Computed properties of La2YScO6 (Amm2)

La2YScO6 was derived from La2YLuO6 (Pm; itself made from La2O3 by substitution) by replacing Lu by Sc.

How was it computed?
We optimised the atoms and lattice with plane-wave PBEsol in VASP, keeping the symmetry. We then ran the hybrid B3LYP (VASP) and r2SCAN (VASP) on the result. For comparison we relaxed it with the machine-learned potential MACE-MPA-0.

Computing times, on virtual CPUs of a shared server
Method | k-points | One run
PBEsol (VASP) | 4×6×4 | 3.6 min on 2 CPUs
r2SCAN (VASP) | 4×6×4 | 8.4 min on 2 CPUs
B3LYP (VASP) | 2×4×2 | 8.1 min on 4 CPUs
MACE-MPA-0 | n/a | under 1 s on 1 CPU
One run is the wall time to compute the 10-atom cell from scratch, at fixed geometry with those k-points, plus any analysis of its bands, orbitals and charges, which differs between methods.

Where are the atoms?
The crystal is orthorhombic (Amm2). Its primitive cell in extended XYZ format, in Å:
10
Lattice="6.2722 0 -0.2632 0 3.7519 0 -0.2939 0 6.2709" pbc="T T T"
O 3.901 1.876 4.911
O 1.422 0 4.383
O 5.754 0 0.184
O 3.767 0 2.162
O 2.231 1.876 0.595
O -0.078 1.876 2.877
Y 4.56 1.876 0.971
La 5.139 0 4.08
La 1.394 0 1.829
Sc 1.949 1.876 4.914

La has 7 O at 2.36 to 2.60 Å; Y has 7 O at 2.32 to 2.36 Å; Sc has 4 O at 1.95 to 2.02 Å.

What does the calculation predict?
Property | Method and value
Band gap (eV) | PBEsol gives 3.29, B3LYP gives 5.26, r2SCAN gives 3.82
Formation energy (eV/atom) | PBEsol gives −3.557, MACE-MPA-0 gives −3.621
Volume per atom (Å³) | PBEsol gives 14.73, MACE-MPA-0 gives 15.35
Bulk modulus (GPa) | MACE-MPA-0 gives 124
Harmonic-mean electron mass (m_e) | PBEsol gives 0.959, r2SCAN gives 1.028

In PBEsol the gap is indirect; the valence edge is mainly O p.

What is known of its stability?
At 0 K, MACE-MPA-0 finds no imaginary vibration in a supercell of 80 atoms.